Relaxed structures: NbTi3Si3Ge

Shear strain was applied to NbTi3Si3Ge between [010] and [001]. The strain is the decrease of the right angle between them, in hundredths of a radian. Indices refer to the conventional cell of the ordered crystal (Pm). Only the atoms relaxed in the strained cells.

NbTi3Si3Ge (Pm), +1.5% shear strain between [010] and [001], relaxed in PBEsol (Quantum ESPRESSO):
8
Lattice="-0.0004 -0.0564 4.4029 3.5814 0.0268 0 0.0566 7.5299 -0.0059" pbc="T T T"
Si 3.595 1.928 1.933
Nb 1.793 0.055 1.981
Ti 1.815 3.687 1.989
Ge 0.043 5.582 1.987
Si 1.806 1.85 4.177
Ti 3.607 3.739 4.185
Si 1.833 5.6 4.182
Ti 0.058 7.47 4.174

NbTi3Si3Ge (Pm), +3% shear strain between [010] and [001], relaxed in PBEsol (Quantum ESPRESSO):
8
Lattice="-0.0008 -0.0564 4.4029 3.5814 0.0536 0 0.1132 7.5299 -0.0059" pbc="T T T"
Si 3.608 1.955 1.932
Nb 1.796 0.069 1.981
Ti 1.84 3.7 1.989
Ge 0.086 5.582 1.987
Si 1.82 1.863 4.177
Ti 3.633 3.764 4.185
Si 1.875 5.614 4.182
Ti 0.117 7.471 4.174

NbTi3Si3Ge (Pm), +4.5% shear strain between [010] and [001], relaxed in PBEsol (Quantum ESPRESSO):
8
Lattice="-0.0012 -0.0564 4.4029 3.5814 0.0804 -0.0001 0.1698 7.5299 -0.0059" pbc="T T T"
Si 3.621 1.982 1.931
Nb 1.798 0.082 1.981
Ti 1.864 3.713 1.989
Ge 0.128 5.582 1.986
Si 1.835 1.877 4.178
Ti 3.659 3.789 4.185
Si 1.917 5.627 4.181
Ti 0.176 7.473 4.174
